Relaxed structures: MnFeCo3Ni3

Hydrostatic pressure was applied to MnFeCo3Ni3. The atoms and the lattice relaxed at each pressure.

MnFeCo3Ni3 (P-4m2), at 3 GPa, spin-polarized, relaxed in PBEsol (VASP):
{"group": "P-4m2", "cell": {"a": 3.494, "c": 6.843}, "sites": [["Co", "1c", 0.5, 0.5, 0.5], ["Co", "2g", 0, 0.5, 0.2548], ["Fe", "1d", 0, 0, 0.5], ["Mn", "1a", 0, 0, 0], ["Ni", "1b", 0.5, 0.5, 0], ["Ni", "2g", 0, 0.5, 0.7494]]}

MnFeCo3Ni3 (P-4m2), at 6 GPa, spin-polarized, relaxed in PBEsol (VASP):
{"group": "P-4m2", "cell": {"a": 3.479, "c": 6.808}, "sites": [["Co", "1c", 0.5, 0.5, 0.5], ["Co", "2g", 0, 0.5, 0.2541], ["Fe", "1d", 0, 0, 0.5], ["Mn", "1a", 0, 0, 0], ["Ni", "1b", 0.5, 0.5, 0], ["Ni", "2g", 0, 0.5, 0.7498]]}

MnFeCo3Ni3 (P-4m2), at 12 GPa, spin-polarized, relaxed in PBEsol (VASP):
{"group": "P-4m2", "cell": {"a": 3.45, "c": 6.752}, "sites": [["Co", "1c", 0.5, 0.5, 0.5], ["Co", "2g", 0, 0.5, 0.2531], ["Fe", "1d", 0, 0, 0.5], ["Mn", "1a", 0, 0, 0], ["Ni", "1b", 0.5, 0.5, 0], ["Ni", "2g", 0, 0.5, 0.7503]]}
